Tetragonal WFe3Ni4 from first principles

This crystal was modelled from WCo3Ni4 (I4/mmm) by replacing Co by Fe.

Structure relaxed by PBEsol in the program VASP. Also run on that structure: r2SCAN (VASP) and OFR2 (VASP). Relaxed separately: the machine-learned potential MACE-MPA-0.

Computing times, on virtual CPUs of a shared Intel Xeon server
Method | k-points | One run
PBEsol (VASP) | 11×11×11 | 3.4 min on 8 CPUs
r2SCAN (VASP) | 11×11×11 | 6 min on 12 CPUs
OFR2 (VASP) | 11×11×11 | 3.7 min on 12 CPUs
MACE-MPA-0 | n/a | under 1 s on 1 CPU
One run is the wall time to compute the 8-atom cell from scratch, at fixed geometry with those k-points, plus any analysis of its bands, orbitals and charges, which differs between methods.

OFR2 is an orbital-free form of r2SCAN, made for metals, which takes the density's Laplacian in place of the kinetic energy density. The density of states is a broadened average over interpolated bands, and can be 20% or more from the value at the Fermi level itself. Bulk WFe3Ni4 was computed with parallel spins. At its relaxed geometry under PBEsol, one antiparallel start ends about 100 meV per magnetic atom higher, and no other order was tried.

data_WFe3Ni4
_symmetry_space_group_name_H-M 'I4/mmm'
_symmetry_Int_Tables_number 139
_cell_length_a 3.494
_cell_length_b 3.494
_cell_length_c 14.583
_cell_angle_alpha 90
_cell_angle_beta 90
_cell_angle_gamma 90
loop_
_atom_site_label
_atom_site_fract_x
_atom_site_fract_y
_atom_site_fract_z
Fe1 0 0 0.5
Fe2 0 0 0.2516
Ni1 0 0.5 0.1274
W1 0 0 0

Property | Method and value
Formation energy (eV/atom) | PBEsol gives −0.035, MACE-MPA-0 gives −0.037
Spin moment per atom (μB) | PBEsol gives 0.88, r2SCAN gives 1.16, OFR2 gives 0.99
Volume per atom (Å³) | PBEsol gives 11.13, MACE-MPA-0 gives 11.67
Bulk modulus (GPa) | MACE-MPA-0 gives 214
Density of states at E_F (states/eV per atom) | PBEsol gives 0.97, r2SCAN gives 0.60, OFR2 gives 0.68

It has no band gap in PBEsol, and the states at the Fermi level are mainly Fe d and Ni d.

At 0 K, MACE-MPA-0 finds no imaginary vibration in a supercell of 32 atoms.